Relaxed structures: Fe3Pt2Ni3

In Fe3Pt2Ni3, every Fe atom was replaced by Co or Pd. Each began in the structure of Fe3Pt2Ni3, and the atoms and the lattice relaxed within its symmetry.

Fe3Pt2Ni3 (R3m), spin-polarized, unstable to distortion according to a learned potential, relaxed in r2SCAN:
{"group": "R3m", "cell": {"a": 2.662, "c": 49.335}, "sites": [["Fe", "3a", 0, 0, 0.3738], ["Fe", "3a", 0, 0, 0.7482], ["Fe", "3a", 0, 0, 0.8753], ["Ni", "3a", 0, 0, 0.0025], ["Ni", "3a", 0, 0, 0.247], ["Ni", "3a", 0, 0, 0.5032], ["Pt", "3a", 0, 0, 0.1252], ["Pt", "3a", 0, 0, 0.6248]]}

Co3Pt2Ni3 (R3m), spin-polarized, relaxed in r2SCAN:
{"group": "R3m", "cell": {"a": 2.603, "c": 49.592}, "sites": [["Co", "3a", 0, 0, 0.1249], ["Co", "3a", 0, 0, 0.2529], ["Co", "3a", 0, 0, 0.6248], ["Ni", "3a", 0, 0, 0.4973], ["Ni", "3a", 0, 0, 0.7527], ["Ni", "3a", 0, 0, 0.9973], ["Pt", "3a", 0, 0, 0.375], ["Pt", "3a", 0, 0, 0.8751]]}

Pd3Pt2Ni3 (R3m), spin-polarized, relaxed in r2SCAN:
{"group": "R3m", "cell": {"a": 2.714, "c": 51.712}, "sites": [["Ni", "3a", 0, 0, 0.0016], ["Ni", "3a", 0, 0, 0.4979], ["Ni", "3a", 0, 0, 0.7502], ["Pd", "3a", 0, 0, 0.124], ["Pd", "3a", 0, 0, 0.2504], ["Pd", "3a", 0, 0, 0.6288], ["Pt", "3a", 0, 0, 0.376], ["Pt", "3a", 0, 0, 0.8711]]}

Pd3Pt2Ni3 (R3m), held on the lattice of Fe3Pt2Ni3, spin-polarized, relaxed in PBEsol:
{"group": "R3m", "cell": {"a": 2.611, "c": 49.678}, "sites": [["Ni", "3a", 0, 0, 0.0018], ["Ni", "3a", 0, 0, 0.4975], ["Ni", "3a", 0, 0, 0.7503], ["Pd", "3a", 0, 0, 0.1239], ["Pd", "3a", 0, 0, 0.2505], ["Pd", "3a", 0, 0, 0.6284], ["Pt", "3a", 0, 0, 0.376], ["Pt", "3a", 0, 0, 0.8715]]}

Pd3Pt2Ni3 (R3m), held on the lattice of Fe3Pt2Ni3, spin-polarized, relaxed in r2SCAN (doubtful):
{"group": "R3m", "cell": {"a": 2.663, "c": 49.313}, "sites": [["Ni", "3a", 0, 0, 0.0015], ["Ni", "3a", 0, 0, 0.4977], ["Ni", "3a", 0, 0, 0.7504], ["Pd", "3a", 0, 0, 0.124], ["Pd", "3a", 0, 0, 0.2505], ["Pd", "3a", 0, 0, 0.6286], ["Pt", "3a", 0, 0, 0.376], ["Pt", "3a", 0, 0, 0.8713]]}
